Relaxed structures: SrFeO2

The amount of P in SrFeO2 was varied, by putting it in place of one O atom in cells of 32, 16 and 8 atoms. In each cell the atoms and the lattice relaxed.

SrFeO2 (P4/mmm), spin-polarized, relaxed in PBE (VASP):
{"group": "P4/mmm", "cell": {"a": 3.91, "c": 3.54}, "sites": [["Fe", "1a", 0, 0, 0], ["O", "2f", 0, 0.5, 0], ["Sr", "1d", 0.5, 0.5, 0.5]]}

P substituting for O in SrFeO2 (P4/mmm), 6.25% P, spin-polarized, relaxed in PBE (VASP):
{"group": "Immm", "cell": {"a": 7.888, "b": 8.03, "c": 14.329}, "sites": [["Fe", "4g", 0, 0.235, 0], ["Fe", "4h", 0, 0.2543, 0.5], ["Fe", "8l", 0, 0.2531, 0.2451], ["O", "2a", 0, 0, 0], ["O", "2b", 0, 0.5, 0.5], ["O", "2c", 0, 0, 0.5], ["O", "4i", 0, 0, 0.2423], ["O", "4j", 0, 0.5, 0.251], ["O", "8k", 0.25, 0.25, 0.25], ["O", "8n", 0.2434, 0.2611, 0.5], ["P", "2d", 0, 0.5, 0], ["Sr", "8m", 0.2322, 0, 0.3687], ["Sr", "8m", 0.2467, 0.5, 0.3755]]}

P substituting for O in SrFeO2 (P4/mmm), 12.5% P, spin-polarized, relaxed in PBE (VASP):
16
Lattice="-3.9624 -4.1025 -3.6633 3.9624 4.1025 -3.6633 3.9624 -4.1025 3.6633" pbc="T T T"
O 1.946 0.111 -3.651
Fe 3.951 0.106 -3.652
Fe 3.951 4.003 -3.652
O -0.011 -2.048 -3.649
P 3.951 -2.048 -3.65
O 3.951 2.055 -3.648
Sr 2.089 2.055 -1.882
Sr 5.813 2.055 -1.882
Sr -1.874 -2.048 -1.754
Sr 1.851 -2.048 -1.754
O 1.993 -3.992 0.012
Fe 3.951 -4.027 0.014
O 3.951 -2.048 0.014
O 1.993 -0.104 0.012
Fe 3.951 -0.069 0.014
O 5.909 -0.104 0.012

P substituting for O in SrFeO2 (P4/mmm), 25% P, spin-polarized, relaxed in PBE (VASP):
8
Lattice="3.8158 0 4.3419 0 4.16 4.3419 0 -4.16 4.3419" pbc="T T T"
O 1.929 -0.014 3.844
Fe 0.021 0.093 4.232
O 0.021 2.066 4.307
P 0.021 -2.094 4.764
Sr 1.975 -2.094 6.863
Sr 1.882 2.066 6.863
O 1.929 -0.014 8.186
Fe 0.021 -0.12 8.574
